Relaxed structures: MoSe2

In MoSe2, every Mo atom was replaced by Ti or Zr. Each began in the structure of MoSe2, and the atoms and the lattice relaxed within its symmetry.

MoSe2 (R3m), relaxed in r2SCAN+D3(BJ) (our DFT code):
{"group": "R3m", "cell": {"a": 3.304, "c": 19.477}, "sites": [["Mo", "3a", 0, 0, 0], ["Se", "3a", 0, 0, 0.2484], ["Se", "3a", 0, 0, 0.4183]]}

MoSe2 (R3m), relaxed in HSE06+D3(BJ) (our DFT code):
{"group": "R3m", "cell": {"a": 3.237, "c": 18.657}, "sites": [["Mo", "3a", 0, 0, 0], ["Se", "3a", 0, 0, 0.2448], ["Se", "3a", 0, 0, 0.4219]]}

MoSe2 (R3m), relaxed in LDA (CP2K):
{"group": "R3m", "cell": {"a": 3.268, "c": 19.117}, "sites": [["Mo", "3a", 0, 0, 0], ["Se", "3a", 0, 0, 0.58], ["Se", "3a", 0, 0, 0.7533]]}

TiSe2 (R3m), relaxed in r2SCAN+D3(BJ) (our DFT code):
{"group": "R3m", "cell": {"a": 3.48, "c": 18.891}, "sites": [["Se", "3a", 0, 0, 0.582], ["Se", "3a", 0, 0, 0.7511], ["Ti", "3a", 0, 0, 0.0002]]}

TiSe2 (R3m), relaxed in rVV10 (our DFT code):
{"group": "R3m", "cell": {"a": 3.533, "c": 18.885}, "sites": [["Se", "3a", 0, 0, 0.2477], ["Se", "3a", 0, 0, 0.4193], ["Ti", "3a", 0, 0, 0.9997]]}

TiSe2 (R3m), relaxed in HSE06+D3(BJ) (our DFT code):
{"group": "R3m", "cell": {"a": 3.425, "c": 18.234}, "sites": [["Se", "3a", 0, 0, 0.2463], ["Se", "3a", 0, 0, 0.4206], ["Ti", "3a", 0, 0, 0.9997]]}

TiSe2 (R3m), relaxed in LDA (CP2K):
{"group": "R3m", "cell": {"a": 3.424, "c": 18.134}, "sites": [["Se", "3a", 0, 0, 0.246], ["Se", "3a", 0, 0, 0.4211], ["Ti", "3a", 0, 0, 0.9996]]}

ZrSe2 (R3m), relaxed in rVV10 (our DFT code):
{"group": "R3m", "cell": {"a": 3.733, "c": 19.358}, "sites": [["Se", "3a", 0, 0, 0.2456], ["Se", "3a", 0, 0, 0.4213], ["Zr", "3a", 0, 0, 0.9998]]}

ZrSe2 (R3m), relaxed in HSE06+D3(BJ) (our DFT code):
{"group": "R3m", "cell": {"a": 3.636, "c": 18.676}, "sites": [["Se", "3a", 0, 0, 0.244], ["Se", "3a", 0, 0, 0.4229], ["Zr", "3a", 0, 0, 0.9998]]}

ZrSe2 (R3m), relaxed in LDA (CP2K):
{"group": "R3m", "cell": {"a": 3.625, "c": 18.727}, "sites": [["Se", "3a", 0, 0, 0.2444], ["Se", "3a", 0, 0, 0.4226], ["Zr", "3a", 0, 0, 0.9997]]}

ZrSe2 (R3m), held on the lattice of MoSe2, relaxed in r2SCAN+D3(BJ) (our DFT code):
{"group": "R3m", "cell": {"a": 3.304, "c": 19.474}, "sites": [["Se", "3a", 0, 0, 0.2417], ["Se", "3a", 0, 0, 0.4252], ["Zr", "3a", 0, 0, 0.9998]]}

ZrSe2 (R3m), held on the lattice of MoSe2, relaxed in rVV10 (our DFT code):
{"group": "R3m", "cell": {"a": 3.36, "c": 19.598}, "sites": [["Se", "3a", 0, 0, 0.5736], ["Se", "3a", 0, 0, 0.7595], ["Zr", "3a", 0, 0, 0.0003]]}

ZrSe2 (R3m), held on the lattice of MoSe2, relaxed in HSE06+D3(BJ) (our DFT code):
{"group": "R3m", "cell": {"a": 3.236, "c": 18.656}, "sites": [["Se", "3a", 0, 0, 0.2376], ["Se", "3a", 0, 0, 0.4295], ["Zr", "3a", 0, 0, 0.9996]]}

ZrSe2 (R3m), held on the lattice of MoSe2, relaxed in LDA (CP2K):
{"group": "R3m", "cell": {"a": 3.268, "c": 19.119}, "sites": [["Se", "3a", 0, 0, 0.2391], ["Se", "3a", 0, 0, 0.428], ["Zr", "3a", 0, 0, 0.9996]]}
